Relaxed structures: Al2Cu

Biaxial strain was applied to Al2Cu in the (001) plane. Positive strain is tensile. The atoms and the rest of the lattice relaxed, so that the only stress is the imposed one.

Al2Cu (I4/mcm), +1% biaxial strain in the (001) plane, relaxed in PBEsol (GPAW):
{"group": "I4/mcm", "cell": {"a": 6.065, "c": 4.806}, "sites": [["Al", "8h", 0.1586, 0.3414, 0.5], ["Cu", "4a", 0, 0, 0.25]]}

Al2Cu (I4/mcm), +2% biaxial strain in the (001) plane, relaxed in PBEsol (GPAW):
{"group": "I4/mcm", "cell": {"a": 6.125, "c": 4.78}, "sites": [["Al", "8h", 0.1581, 0.3419, 0.5], ["Cu", "4a", 0, 0, 0.25]]}

Al2Cu (I4/mcm), +3% biaxial strain in the (001) plane, relaxed in PBEsol (GPAW):
{"group": "I4/mcm", "cell": {"a": 6.185, "c": 4.759}, "sites": [["Al", "8h", 0.1577, 0.3423, 0.5], ["Cu", "4a", 0, 0, 0.25]]}

Al2Cu (I4/mcm), +3% biaxial strain in the (001) plane, other dimensions held, relaxed in PBEsol (GPAW):
{"group": "I4/mcm", "cell": {"a": 6.185, "c": 4.842}, "sites": [["Al", "8h", 0.1586, 0.3414, 0.5], ["Cu", "4a", 0, 0, 0.25]]}
